Relaxed structures from a DFT study of C on Ga's site in Ga2O3 (R-3c)

They can include metastable forms and reference structures, such as a clean host or a free molecule. Learned potentials proposed many of the starting structures, and made any amorphous part.

A periodic cell (CGa31O48, charge +1), relaxed in r2SCAN:
80
Lattice="-4.9855 -8.6352 0 -9.971 0 0 -4.9855 -2.8784 -8.9624" pbc="T T T"
Ga -10.026 -8.631 -8.708
Ga -7.451 -4.37 -8.708
Ga -12.427 -4.274 -8.71
Ga -14.956 -8.635 -8.613
O -9.302 -10.397 -7.85
O -14.319 -4.013 -7.853
O -6.282 -2.86 -7.851
O -13.884 -10.092 -7.831
O -16.75 -8.835 -7.831
O -11.723 -8.783 -7.837
O -9.236 -7.104 -7.841
O -14.232 -6.977 -7.828
O -6.47 -5.765 -7.836
O -11.501 -5.721 -7.842
O -9.168 -4.448 -7.842
C -4.982 -2.879 -7.834
O -11.715 -2.724 -7.838
Ga -12.479 -7.161 -7.004
Ga -7.499 -7.232 -7.005
Ga -9.931 -2.884 -7.006
Ga -9.969 -5.758 -6.412
Ga -17.434 -10.166 -6.325
Ga -12.391 -10.018 -6.326
Ga -15.037 -5.724 -6.325
O -15.657 -10.217 -5.607
O -8.263 -8.56 -5.641
O -13.237 -8.458 -5.605
O -15.968 -7.237 -5.605
O -10.971 -7.172 -5.597
O -8.241 -5.921 -5.598
O -13.245 -5.84 -5.638
O -10.693 -4.186 -5.597
O -8.398 -2.88 -5.641
O -10.774 -10.127 -5.468
O -5.784 -4.268 -5.47
O -13.35 -2.878 -5.467
Ga -14.954 -8.638 -4.78
Ga -9.982 -8.616 -4.748
Ga -12.437 -4.318 -4.747
Ga -7.488 -4.34 -4.749
Ga -4.983 -2.878 -4.348
Ga -12.475 -7.184 -4.185
Ga -7.477 -7.215 -4.187
Ga -9.951 -2.875 -4.188
O -6.498 -8.664 -3.371
O -14.219 -7.308 -3.369
O -9.188 -1.3 -3.37
O -11.484 -8.572 -3.305
O -9.192 -7.327 -3.345
O -6.774 -5.661 -3.307
O -11.715 -5.641 -3.342
O -8.996 -4.303 -3.344
O -4.006 -4.321 -3.32
O -11.646 -3.037 -3.306
O -6.719 -3.007 -3.319
O -4.224 -1.31 -3.317
Ga -5.024 -5.74 -2.572
Ga -2.486 -1.484 -2.572
Ga -7.441 -1.416 -2.574
Ga -9.967 -5.759 -2.537
Ga -14.954 -8.636 -1.989
Ga -12.513 -4.349 -1.952
Ga -9.916 -8.665 -1.949
Ga -7.477 -4.26 -1.95
O -13.209 -8.734 -1.13
O -10.633 -7.089 -1.095
O -5.776 -7.08 -1.128
O -8.487 -5.667 -1.094
O -10.788 -4.522 -1.096
O -5.754 -4.448 -1.108
O -3.241 -2.766 -1.105
O -10.922 -1.465 -1.128
O -5.954 -1.43 -1.107
O -8.169 -8.759 -1.048
O -13.467 -5.816 -1.047
O -8.271 -2.701 -1.047
Ga -12.354 -7.206 -0.372
Ga -7.525 -7.099 -0.369
Ga -10.032 -2.971 -0.37
Ga -4.983 -2.882 -0.297

A periodic cell (CGa31O48, charge -1), relaxed in r2SCAN:
80
Lattice="-4.9855 -8.6352 0 -9.971 0 0 -4.9855 -2.8784 -8.9624" pbc="T T T"
Ga -12.346 -4.289 -8.763
Ga -9.96 -8.696 -8.643
Ga -14.943 -8.626 -8.639
Ga -7.481 -4.292 -8.642
O -8.864 -10.054 -7.916
O -11.665 -2.763 -7.857
O -6.858 -2.715 -7.916
O -14.001 -10.038 -7.816
O -16.659 -8.734 -7.833
O -11.695 -8.748 -7.835
O -9.217 -7.075 -7.839
O -14.218 -6.961 -7.831
O -11.508 -5.745 -7.844
O -6.452 -5.735 -7.823
O -9.233 -4.46 -7.839
O -14.176 -4.106 -7.835
C -4.721 -3.145 -7.257
Ga -12.468 -7.204 -7.009
Ga -7.489 -7.211 -7.008
Ga -9.95 -2.861 -6.999
Ga -12.339 -10.157 -6.451
Ga -17.513 -10.115 -6.431
Ga -9.972 -5.755 -6.425
Ga -15.034 -5.799 -6.305
O -15.729 -10.225 -5.598
O -13.219 -8.518 -5.618
O -8.249 -8.514 -5.598
O -15.963 -7.258 -5.578
O -10.964 -7.174 -5.598
O -13.243 -5.866 -5.628
O -8.239 -5.908 -5.599
O -10.711 -4.208 -5.581
O -8.459 -2.895 -5.585
O -13.322 -2.877 -5.474
O -10.808 -10.131 -5.422
O -5.781 -4.336 -5.439
Ga -14.944 -8.682 -4.785
Ga -9.985 -8.627 -4.762
Ga -12.441 -4.331 -4.743
Ga -7.501 -4.343 -4.732
Ga -4.987 -2.882 -4.37
Ga -12.482 -7.208 -4.201
Ga -7.477 -7.234 -4.17
Ga -9.97 -2.889 -4.191
O -14.214 -7.325 -3.377
O -9.217 -7.324 -3.366
O -11.713 -5.643 -3.369
O -9.209 -1.319 -3.36
O -6.489 -8.668 -3.349
O -11.498 -8.585 -3.309
O -6.766 -5.681 -3.293
O -9.006 -4.325 -3.326
O -4.011 -4.309 -3.344
O -11.66 -3.019 -3.289
O -6.73 -3.04 -3.32
O -4.238 -1.326 -3.349
Ga -7.456 -1.441 -2.595
Ga -9.979 -5.78 -2.526
Ga -4.999 -5.747 -2.537
Ga -2.515 -1.456 -2.541
Ga -9.966 -8.654 -1.966
Ga -12.494 -4.321 -1.963
Ga -14.948 -8.637 -1.938
Ga -7.472 -4.313 -1.92
O -8.247 -8.774 -1.163
O -13.185 -8.773 -1.149
O -10.708 -7.082 -1.117
O -5.735 -7.075 -1.123
O -13.441 -5.754 -1.146
O -8.465 -5.742 -1.081
O -10.757 -4.5 -1.122
O -5.744 -4.462 -1.094
O -3.221 -2.757 -1.082
O -8.265 -2.733 -1.064
O -5.938 -1.479 -1.148
O -10.92 -1.447 -1.088
Ga -10.034 -2.954 -0.366
Ga -12.442 -7.174 -0.309
Ga -7.484 -7.22 -0.288
Ga -4.96 -2.912 -0.294

A periodic cell (CGa31O48, atomic moments summing to 0.7 μB), relaxed in r2SCAN:
80
Lattice="-4.9855 -8.6352 0 -9.971 0 0 -4.9855 -2.8784 -8.9624" pbc="T T T"
Ga -9.994 -8.655 -8.698
Ga -12.465 -4.29 -8.697
Ga -7.448 -4.33 -8.697
Ga -14.956 -8.636 -8.632
C -4.984 -2.879 -8.102
O -9.241 -10.358 -7.866
O -14.314 -4.094 -7.87
O -6.351 -2.828 -7.863
O -13.897 -10.092 -7.841
O -16.741 -8.821 -7.837
O -11.707 -8.777 -7.838
O -9.227 -7.104 -7.834
O -14.225 -6.991 -7.836
O -6.481 -5.753 -7.838
O -11.502 -5.728 -7.836
O -9.173 -4.441 -7.835
O -11.719 -2.74 -7.837
Ga -12.483 -7.174 -7.002
Ga -7.48 -7.226 -7.002
Ga -9.94 -2.872 -7.004
Ga -17.497 -10.181 -6.363
Ga -12.343 -10.069 -6.367
Ga -9.966 -5.76 -6.419
Ga -15.017 -5.659 -6.366
O -15.691 -10.217 -5.613
O -13.217 -8.489 -5.612
O -8.251 -8.55 -5.632
O -15.951 -7.208 -5.609
O -10.968 -7.171 -5.594
O -13.241 -5.852 -5.63
O -8.242 -5.919 -5.595
O -10.693 -4.189 -5.596
O -8.413 -2.877 -5.632
O -10.76 -10.121 -5.448
O -5.794 -4.263 -5.448
O -13.352 -2.892 -5.449
Ga -14.952 -8.637 -4.791
Ga -9.971 -8.607 -4.742
Ga -12.434 -4.33 -4.741
Ga -7.499 -4.336 -4.743
Ga -4.983 -2.878 -4.363
Ga -12.478 -7.193 -4.187
Ga -7.466 -7.213 -4.185
Ga -9.959 -2.865 -4.19
O -6.492 -8.659 -3.37
O -14.216 -7.316 -3.368
O -9.197 -1.297 -3.37
O -11.478 -8.574 -3.311
O -9.193 -7.321 -3.345
O -6.775 -5.654 -3.31
O -11.711 -5.643 -3.345
O -9 -4.304 -3.347
O -4.001 -4.325 -3.314
O -11.654 -3.039 -3.311
O -6.725 -3.005 -3.313
O -4.223 -1.305 -3.313
Ga -5.021 -5.741 -2.574
Ga -2.49 -1.481 -2.572
Ga -7.445 -1.416 -2.574
Ga -9.967 -5.756 -2.528
Ga -9.93 -8.666 -1.944
Ga -14.956 -8.638 -1.944
Ga -12.508 -4.343 -1.944
Ga -7.472 -4.267 -1.944
O -13.179 -8.747 -1.161
O -5.781 -7.049 -1.161
O -10.951 -1.486 -1.16
O -8.186 -8.754 -1.064
O -10.662 -7.084 -1.099
O -13.456 -5.808 -1.062
O -8.478 -5.693 -1.099
O -10.769 -4.498 -1.098
O -5.749 -4.449 -1.098
O -3.243 -2.763 -1.097
O -8.268 -2.717 -1.064
O -5.959 -1.433 -1.095
Ga -12.389 -7.212 -0.333
Ga -7.504 -7.126 -0.338
Ga -10.016 -2.936 -0.334
Ga -4.983 -2.881 -0.292

A periodic cell (CGa75O114, charge +1), relaxed in r2SCAN:
190
Lattice="7.4783 10.0743 4.4812 12.4638 -1.4392 -4.4812 -4.9855 11.5135 -4.4812" pbc="T T T"
O 8.121 8.946 -7.875
O 6.18 10.088 -7.875
C 7.481 10.077 -7.855
O 8.14 11.198 -7.874
Ga 7.404 7.231 -6.327
Ga 9.981 11.434 -6.326
Ga 5.053 11.564 -6.327
O 9.195 4.48 -5.612
O 6.475 5.734 -5.595
O 11.467 5.773 -5.602
O 4.225 7.053 -5.597
O 9.191 7.111 -5.641
O 1.76 8.775 -5.603
O 11.725 8.769 -5.595
O 4.057 10.077 -5.641
O 1.776 11.389 -5.611
O 11.74 11.376 -5.593
O 9.192 13.04 -5.641
O 4.223 13.116 -5.593
O 6.49 14.405 -5.595
O 11.469 14.36 -5.612
O 9.213 15.681 -5.602
O 6.683 8.69 -5.483
O 9.078 10.078 -5.485
O 6.677 11.458 -5.484
Ga 7.469 4.31 -4.767
Ga 12.447 4.33 -4.772
Ga 0.02 8.647 -4.772
Ga 12.478 12.95 -4.767
Ga 2.492 12.969 -4.766
Ga 9.975 17.252 -4.772
Ga 4.983 8.625 -4.741
Ga 9.985 8.639 -4.74
Ga 7.472 12.962 -4.739
Ga 7.48 10.076 -4.356
Ga 12.405 1.455 -4.238
Ga 4.972 5.748 -4.171
Ga 9.959 5.76 -4.184
Ga -2.448 10.123 -4.239
Ga 2.502 10.087 -4.185
Ga 12.482 10.069 -4.168
Ga 4.985 14.413 -4.169
Ga 9.977 14.381 -4.185
Ga 12.485 18.652 -4.239
O 8.565 -0.031 -3.37
O 10.721 1.277 -3.363
O 8.243 3.005 -3.358
O 13.196 2.96 -3.362
O 10.947 4.315 -3.366
O 8.226 5.633 -3.366
O 10.734 7.314 -3.36
O 3.46 8.64 -3.362
O -1.541 8.685 -3.362
O 0.757 9.955 -3.367
O -1.761 11.671 -3.363
O 3.259 11.652 -3.366
O 10.954 12.943 -3.367
O 0.975 12.951 -3.357
O -1.815 14.19 -3.37
O 3.247 14.269 -3.35
O 8.245 14.275 -3.36
O 13.222 14.272 -3.358
O 10.736 15.959 -3.367
O 15.69 16.069 -3.369
O 13.482 17.282 -3.363
O 10.786 18.585 -3.362
O 5.965 4.314 -3.35
O 3.235 5.62 -3.345
O 13.219 5.611 -3.35
O 0.744 7.34 -3.349
O 5.708 7.289 -3.305
O 8.469 8.646 -3.332
O 13.462 8.628 -3.344
O 5.745 9.934 -3.331
O 10.777 9.935 -3.305
O 8.224 11.648 -3.332
O 13.227 11.646 -3.349
O 5.953 13.003 -3.306
O 5.744 15.982 -3.345
O 8.479 17.279 -3.35
Ga 7.472 7.22 -2.554
Ga 14.929 2.836 -2.53
Ga 4.998 2.879 -2.533
Ga 9.972 2.887 -2.521
Ga -2.515 7.246 -2.53
Ga 2.491 7.198 -2.525
Ga 12.469 7.194 -2.524
Ga 0.008 11.512 -2.521
Ga 5.008 11.511 -2.548
Ga 9.956 11.5 -2.548
Ga 14.954 11.527 -2.533
Ga 2.488 15.825 -2.534
Ga 7.482 15.837 -2.525
Ga 12.459 15.827 -2.521
Ga 10.026 20.147 -2.531
Ga 5.035 -0.016 -1.971
Ga 17.443 13.005 -1.971
Ga -0.037 17.24 -1.973
Ga 2.476 4.31 -1.932
Ga 7.481 4.327 -1.936
Ga 12.457 4.317 -1.935
Ga 0.004 8.645 -1.936
Ga 4.991 8.649 -1.942
Ga 9.965 8.637 -1.938
Ga 14.977 8.625 -1.931
Ga 7.483 12.948 -1.939
Ga 12.458 12.95 -1.937
Ga 2.5 12.95 -1.936
Ga 4.989 17.294 -1.931
Ga 9.978 17.266 -1.936
O 4.286 1.556 -1.132
O 1.484 2.836 -1.065
O 6.499 2.888 -1.113
O -0.771 4.196 -1.131
O 4.209 4.168 -1.099
O 9.215 4.205 -1.111
O 1.72 5.876 -1.11
O 6.723 5.882 -1.109
O 11.719 5.89 -1.105
O 16.699 5.871 -1.131
O 3.992 7.2 -1.106
O 8.997 7.193 -1.105
O 13.998 7.188 -1.11
O 1.735 8.499 -1.105
O 6.721 8.497 -1.101
O 11.717 8.494 -1.104
O 16.749 8.504 -1.065
O 4.223 10.205 -1.104
O 9.226 10.208 -1.101
O 14.233 10.197 -1.099
O 1.528 11.509 -1.11
O 6.492 11.522 -1.1
O 11.489 11.517 -1.108
O 16.455 11.571 -1.132
O 4.227 12.828 -1.109
O 9.219 12.831 -1.105
O 14.194 12.821 -1.113
O 1.745 14.519 -1.113
O 6.732 14.536 -1.104
O 11.696 14.512 -1.111
O 8.985 15.839 -1.105
O 3.999 15.864 -1.099
O 1.699 17.102 -1.133
O 6.723 17.165 -1.11
O 4.207 18.889 -1.065
O 6.513 20.162 -1.131
Ga 2.583 1.439 -0.361
Ga 17.409 10.154 -0.362
Ga 2.448 18.636 -0.362
Ga 4.98 5.751 -0.311
Ga 9.978 5.765 -0.285
Ga 2.496 10.068 -0.284
Ga 7.48 10.076 -0.332
Ga 12.477 10.074 -0.309
Ga 4.983 14.404 -0.309
Ga 9.965 14.396 -0.283
Ga 4.976 2.874 0.311
Ga 2.492 7.187 0.304
Ga 7.481 7.191 0.281
Ga 12.477 7.201 0.305
Ga 4.981 11.518 0.285
Ga 9.977 11.518 0.284
Ga 14.969 11.509 0.311
Ga 2.494 15.846 0.311
Ga 7.472 15.842 0.305
O 5.727 4.433 1.124
O 3.453 5.726 1.121
O 5.74 7.045 1.117
O 10.733 7.076 1.144
O 3.255 8.76 1.143
O 8.244 8.767 1.118
O 13.261 8.764 1.122
O 5.964 10.069 1.118
O 10.976 10.085 1.118
O 8.231 11.394 1.119
O 13.244 11.379 1.124
O 5.724 13.099 1.119
O 3.47 14.416 1.123
O 8.452 14.394 1.143
O 5.726 15.739 1.122
O 8.457 5.772 1.154
O 3.263 11.383 1.155
O 10.719 13.074 1.154
Ga 4.998 8.615 1.915
Ga 9.986 8.657 1.915
Ga 7.455 12.957 1.917
Ga 7.481 10.076 2.472
O 6.525 8.608 3.335
O 9.23 9.983 3.335
O 6.686 11.637 3.335

A periodic cell (CGa31O48, charge +1), relaxed in HSE06:
80
Lattice="-4.9855 -8.6352 0 -9.971 0 0 -4.9855 -2.8784 -8.9624" pbc="T T T"
Ga -10.036 -8.625 -8.717
Ga -7.452 -4.383 -8.718
Ga -12.417 -4.266 -8.718
Ga -14.953 -8.635 -8.621
O -9.316 -10.399 -7.854
O -14.315 -3.999 -7.855
O -6.273 -2.871 -7.854
O -13.891 -10.087 -7.837
O -16.737 -8.829 -7.837
O -11.724 -8.78 -7.834
O -9.24 -7.107 -7.84
O -14.231 -6.988 -7.835
O -6.471 -5.768 -7.834
O -11.502 -5.715 -7.84
O -9.163 -4.449 -7.84
C -4.982 -2.879 -7.839
O -11.711 -2.722 -7.834
Ga -12.484 -7.152 -7.01
Ga -7.504 -7.24 -7.011
Ga -9.919 -2.883 -7.01
Ga -9.969 -5.758 -6.409
Ga -17.425 -10.171 -6.321
Ga -12.391 -10.008 -6.321
Ga -15.048 -5.733 -6.321
O -15.657 -10.217 -5.602
O -8.26 -8.568 -5.648
O -13.238 -8.458 -5.601
O -15.971 -7.239 -5.599
O -10.973 -7.171 -5.599
O -8.243 -5.923 -5.6
O -13.254 -5.839 -5.645
O -10.692 -4.185 -5.599
O -8.394 -2.873 -5.646
O -10.785 -10.125 -5.446
O -5.781 -4.284 -5.446
O -13.342 -2.871 -5.447
Ga -14.956 -8.637 -4.774
Ga -9.977 -8.615 -4.754
Ga -12.439 -4.324 -4.753
Ga -7.492 -4.337 -4.754
Ga -4.983 -2.88 -4.357
Ga -12.473 -7.189 -4.181
Ga -7.476 -7.21 -4.181
Ga -9.956 -2.874 -4.182
O -6.499 -8.661 -3.366
O -14.217 -7.309 -3.366
O -9.193 -7.324 -3.351
O -8.998 -4.303 -3.35
O -9.19 -1.299 -3.367
O -11.484 -8.574 -3.308
O -6.772 -5.66 -3.308
O -11.715 -5.642 -3.348
O -4 -4.33 -3.31
O -11.648 -3.035 -3.307
O -6.729 -3.005 -3.31
O -4.218 -1.302 -3.309
Ga -5.025 -5.741 -2.581
Ga -2.483 -1.486 -2.581
Ga -7.44 -1.411 -2.583
Ga -9.968 -5.758 -2.545
Ga -14.954 -8.636 -1.98
Ga -9.912 -8.668 -1.95
Ga -12.517 -4.352 -1.949
Ga -7.478 -4.253 -1.95
O -13.2 -8.731 -1.132
O -10.64 -7.087 -1.105
O -5.782 -7.075 -1.131
O -8.485 -5.675 -1.105
O -10.781 -4.516 -1.105
O -5.755 -4.445 -1.104
O -3.245 -2.769 -1.102
O -10.925 -1.473 -1.13
O -5.951 -1.429 -1.103
O -8.17 -8.759 -1.041
O -13.465 -5.817 -1.038
O -8.271 -2.701 -1.04
Ga -12.353 -7.202 -0.368
Ga -7.527 -7.102 -0.368
Ga -10.027 -2.971 -0.368
Ga -4.984 -2.88 -0.293

A periodic cell (CGa31O48, net moment 1 μB), relaxed in HSE06:
80
Lattice="-4.9855 -8.6352 0 -9.971 0 0 -4.9855 -2.8784 -8.9624" pbc="T T T"
Ga -10 -8.656 -8.698
Ga -12.463 -4.281 -8.699
Ga -7.442 -4.336 -8.698
Ga -14.954 -8.635 -8.631
C -4.983 -2.878 -8.111
O -9.244 -10.359 -7.871
O -14.314 -4.089 -7.872
O -6.346 -2.83 -7.867
O -13.896 -10.09 -7.84
O -16.74 -8.823 -7.839
O -11.713 -8.778 -7.838
O -9.229 -7.106 -7.835
O -14.224 -6.99 -7.837
O -6.479 -5.76 -7.838
O -11.508 -5.725 -7.838
O -9.169 -4.439 -7.836
O -11.714 -2.732 -7.837
Ga -12.483 -7.174 -7.001
Ga -7.485 -7.229 -7.001
Ga -9.936 -2.872 -7.002
Ga -17.495 -10.187 -6.359
Ga -12.339 -10.062 -6.362
Ga -9.969 -5.759 -6.421
Ga -15.026 -5.66 -6.361
O -15.689 -10.215 -5.612
O -8.253 -8.556 -5.634
O -13.222 -8.488 -5.611
O -15.952 -7.212 -5.61
O -10.966 -7.17 -5.595
O -13.247 -5.851 -5.633
O -8.247 -5.918 -5.597
O -10.694 -4.19 -5.597
O -8.407 -2.873 -5.633
O -10.762 -10.119 -5.442
O -5.797 -4.267 -5.442
O -13.348 -2.894 -5.443
Ga -14.954 -8.637 -4.788
Ga -9.972 -8.608 -4.744
Ga -12.434 -4.331 -4.743
Ga -7.5 -4.337 -4.744
Ga -4.983 -2.88 -4.364
Ga -12.476 -7.195 -4.186
Ga -7.468 -7.21 -4.186
Ga -9.96 -2.866 -4.187
O -6.496 -8.656 -3.37
O -14.214 -7.313 -3.369
O -9.195 -1.298 -3.37
O -11.478 -8.576 -3.309
O -9.192 -7.321 -3.348
O -6.773 -5.655 -3.309
O -11.712 -5.644 -3.345
O -9.001 -4.304 -3.348
O -4 -4.328 -3.308
O -11.653 -3.038 -3.31
O -6.728 -3.004 -3.309
O -4.22 -1.304 -3.308
Ga -5.021 -5.743 -2.573
Ga -2.485 -1.481 -2.573
Ga -7.444 -1.414 -2.574
Ga -9.967 -5.758 -2.532
Ga -9.929 -8.665 -1.941
Ga -14.956 -8.636 -1.941
Ga -12.507 -4.341 -1.94
Ga -7.472 -4.267 -1.941
O -13.18 -8.745 -1.164
O -5.782 -7.049 -1.163
O -10.949 -1.485 -1.162
O -8.187 -8.755 -1.061
O -10.661 -7.083 -1.098
O -13.454 -5.805 -1.058
O -8.478 -5.694 -1.099
O -10.768 -4.5 -1.099
O -5.749 -4.446 -1.096
O -3.247 -2.763 -1.096
O -8.267 -2.719 -1.06
O -5.955 -1.434 -1.095
Ga -12.388 -7.213 -0.342
Ga -7.503 -7.127 -0.344
Ga -10.019 -2.936 -0.341
Ga -4.984 -2.881 -0.29

A periodic cell (CGa31O48, net moment 1 μB), relaxed in HSE06:
80
Lattice="-4.9855 -8.6352 0 -9.971 0 0 -4.9855 -2.8784 -8.9624" pbc="T T T"
Ga -10.03 -8.63 -8.71
Ga -7.453 -4.374 -8.711
Ga -12.425 -4.271 -8.712
Ga -14.954 -8.635 -8.615
O -9.307 -10.401 -7.848
O -13.888 -10.092 -7.836
O -16.745 -8.83 -7.832
O -11.723 -8.776 -7.833
O -9.241 -7.105 -7.839
O -14.23 -6.981 -7.832
O -6.478 -5.769 -7.838
O -11.503 -5.717 -7.841
O -9.167 -4.449 -7.839
O -14.315 -4.008 -7.844
O -6.275 -2.869 -7.817
C -4.981 -2.88 -7.81
O -11.71 -2.728 -7.836
Ga -12.483 -7.154 -7.01
Ga -7.504 -7.237 -7.011
Ga -9.923 -2.882 -7.012
Ga -9.969 -5.758 -6.411
Ga -17.431 -10.166 -6.328
Ga -12.391 -10.016 -6.331
Ga -15.041 -5.73 -6.33
O -15.659 -10.219 -5.604
O -8.261 -8.563 -5.64
O -13.234 -8.461 -5.603
O -15.969 -7.235 -5.6
O -10.971 -7.17 -5.594
O -8.242 -5.92 -5.598
O -13.25 -5.84 -5.639
O -10.693 -4.185 -5.597
O -8.395 -2.875 -5.639
O -10.786 -10.123 -5.45
O -5.779 -4.287 -5.45
O -13.341 -2.869 -5.45
Ga -14.954 -8.637 -4.782
Ga -9.978 -8.617 -4.753
Ga -12.44 -4.321 -4.752
Ga -7.488 -4.337 -4.754
Ga -4.984 -2.88 -4.357
Ga -12.475 -7.186 -4.183
Ga -7.478 -7.213 -4.183
Ga -9.954 -2.873 -4.184
O -6.497 -8.662 -3.374
O -14.216 -7.31 -3.368
O -9.197 -7.323 -3.351
O -8.996 -4.304 -3.353
O -9.19 -1.299 -3.37
O -11.487 -8.575 -3.311
O -6.771 -5.662 -3.308
O -11.715 -5.639 -3.348
O -4.002 -4.326 -3.319
O -11.649 -3.031 -3.308
O -6.725 -3.006 -3.318
O -4.224 -1.306 -3.32
Ga -5.02 -5.74 -2.576
Ga -2.489 -1.48 -2.577
Ga -7.442 -1.417 -2.578
Ga -9.968 -5.757 -2.543
Ga -9.919 -8.669 -1.951
Ga -14.953 -8.636 -1.981
Ga -12.514 -4.348 -1.948
Ga -7.473 -4.259 -1.95
O -8.175 -8.762 -1.058
O -13.202 -8.733 -1.132
O -10.644 -7.086 -1.107
O -5.777 -7.078 -1.132
O -8.483 -5.677 -1.104
O -10.777 -4.512 -1.108
O -5.751 -4.447 -1.106
O -3.244 -2.768 -1.106
O -8.266 -2.703 -1.054
O -10.924 -1.465 -1.128
O -5.953 -1.431 -1.106
O -13.463 -5.813 -1.048
Ga -12.356 -7.203 -0.365
Ga -7.525 -7.107 -0.369
Ga -10.024 -2.966 -0.367
Ga -4.983 -2.881 -0.294

A periodic cell (CGa31O48, charge -1), relaxed in HSE06:
80
Lattice="-4.9855 -8.6352 0 -9.971 0 0 -4.9855 -2.8784 -8.9624" pbc="T T T"
Ga -12.284 -4.292 -8.799
Ga -9.964 -8.691 -8.64
Ga -14.943 -8.62 -8.636
Ga -7.48 -4.303 -8.63
O -8.828 -9.998 -7.921
O -11.662 -2.771 -7.856
O -6.925 -2.703 -7.917
O -14.029 -10.022 -7.823
O -16.638 -8.707 -7.833
O -11.688 -8.748 -7.819
O -9.217 -7.073 -7.84
O -14.218 -6.96 -7.83
O -11.502 -5.747 -7.844
O -6.444 -5.73 -7.806
O -9.232 -4.46 -7.833
O -14.151 -4.094 -7.828
C -4.701 -3.18 -7.281
Ga -12.475 -7.2 -7.013
Ga -7.495 -7.217 -7.011
Ga -9.944 -2.846 -7.006
Ga -12.333 -10.159 -6.456
Ga -17.52 -10.116 -6.433
Ga -9.972 -5.748 -6.422
Ga -15.052 -5.826 -6.271
O -15.736 -10.227 -5.595
O -13.219 -8.51 -5.61
O -8.25 -8.516 -5.598
O -15.969 -7.271 -5.554
O -10.966 -7.171 -5.599
O -13.257 -5.862 -5.636
O -8.239 -5.91 -5.599
O -10.718 -4.207 -5.578
O -8.461 -2.892 -5.585
O -13.323 -2.873 -5.464
O -10.807 -10.134 -5.422
O -5.788 -4.339 -5.43
Ga -14.938 -8.697 -4.781
Ga -9.983 -8.622 -4.771
Ga -12.448 -4.338 -4.753
Ga -7.511 -4.345 -4.729
Ga -4.984 -2.884 -4.386
Ga -12.485 -7.212 -4.195
Ga -7.477 -7.236 -4.154
Ga -9.981 -2.896 -4.191
O -14.212 -7.33 -3.367
O -9.222 -7.317 -3.371
O -11.713 -5.643 -3.385
O -9.217 -1.326 -3.36
O -4.241 -1.318 -3.355
O -6.489 -8.67 -3.336
O -11.499 -8.594 -3.315
O -6.76 -5.687 -3.284
O -9.011 -4.33 -3.331
O -4.009 -4.313 -3.346
O -11.664 -3.011 -3.283
O -6.746 -3.04 -3.319
Ga -7.465 -1.443 -2.622
Ga -9.987 -5.778 -2.529
Ga -4.992 -5.75 -2.535
Ga -2.526 -1.45 -2.546
Ga -9.963 -8.65 -1.973
Ga -12.501 -4.318 -1.977
Ga -14.946 -8.642 -1.922
Ga -7.47 -4.311 -1.918
O -8.248 -8.777 -1.175
O -13.44 -5.747 -1.161
O -5.915 -1.49 -1.157
O -13.175 -8.78 -1.147
O -10.722 -7.08 -1.133
O -5.731 -7.083 -1.104
O -8.464 -5.741 -1.079
O -10.757 -4.495 -1.136
O -5.744 -4.46 -1.096
O -3.214 -2.758 -1.083
O -8.262 -2.737 -1.054
O -10.909 -1.445 -1.06
Ga -10.03 -2.97 -0.37
Ga -12.448 -7.159 -0.31
Ga -7.501 -7.225 -0.289
Ga -4.938 -2.928 -0.292

A periodic cell (CGa31O48, charge +1), relaxed in DD-RSH-CAM:
80
Lattice="-4.9855 -8.6352 0 -9.971 0 0 -4.9855 -2.8784 -8.9624" pbc="T T T"
Ga -10.043 -8.62 -8.729
Ga -7.453 -4.391 -8.728
Ga -12.409 -4.264 -8.729
Ga -14.954 -8.635 -8.632
O -9.322 -10.404 -7.865
O -14.316 -3.991 -7.865
O -6.266 -2.874 -7.865
O -13.892 -10.086 -7.839
O -16.737 -8.828 -7.838
O -11.725 -8.777 -7.835
O -9.241 -7.107 -7.842
O -14.231 -6.99 -7.837
O -6.473 -5.77 -7.835
O -11.502 -5.714 -7.842
O -9.163 -4.449 -7.841
C -4.982 -2.879 -7.85
O -11.708 -2.723 -7.835
Ga -7.507 -7.244 -7.002
Ga -12.486 -7.147 -7.002
Ga -9.914 -2.883 -7.002
Ga -9.969 -5.759 -6.414
Ga -17.418 -10.174 -6.319
Ga -12.393 -10.001 -6.319
Ga -15.053 -5.738 -6.319
O -15.654 -10.218 -5.597
O -8.258 -8.57 -5.644
O -13.238 -8.455 -5.597
O -15.973 -7.241 -5.595
O -10.973 -7.169 -5.598
O -8.244 -5.924 -5.599
O -13.256 -5.84 -5.641
O -10.69 -4.186 -5.599
O -8.394 -2.87 -5.641
O -10.794 -10.119 -5.432
O -5.781 -4.294 -5.432
O -13.333 -2.867 -5.432
Ga -14.955 -8.637 -4.767
Ga -9.976 -8.615 -4.747
Ga -12.438 -4.324 -4.746
Ga -7.492 -4.337 -4.747
Ga -4.983 -2.88 -4.361
Ga -12.473 -7.189 -4.184
Ga -7.477 -7.21 -4.184
Ga -9.956 -2.874 -4.185
O -6.497 -8.66 -3.364
O -14.217 -7.311 -3.363
O -9.194 -7.323 -3.351
O -8.998 -4.305 -3.351
O -9.191 -1.298 -3.365
O -11.484 -8.575 -3.31
O -6.771 -5.661 -3.309
O -11.713 -5.642 -3.35
O -3.997 -4.335 -3.307
O -11.648 -3.034 -3.308
O -6.736 -3.005 -3.307
O -4.215 -1.297 -3.307
Ga -5.026 -5.742 -2.577
Ga -2.482 -1.485 -2.578
Ga -7.441 -1.41 -2.579
Ga -9.968 -5.758 -2.541
Ga -9.913 -8.666 -1.957
Ga -14.954 -8.636 -1.985
Ga -12.515 -4.352 -1.956
Ga -7.478 -4.255 -1.957
O -13.196 -8.73 -1.135
O -10.643 -7.085 -1.109
O -5.784 -7.071 -1.133
O -8.484 -5.68 -1.108
O -10.778 -4.513 -1.109
O -5.757 -4.444 -1.105
O -3.244 -2.771 -1.103
O -10.927 -1.477 -1.133
O -5.949 -1.429 -1.104
O -8.171 -8.758 -1.041
O -13.465 -5.816 -1.039
O -8.271 -2.702 -1.04
Ga -12.352 -7.201 -0.364
Ga -7.528 -7.102 -0.364
Ga -10.027 -2.973 -0.364
Ga -4.984 -2.88 -0.289
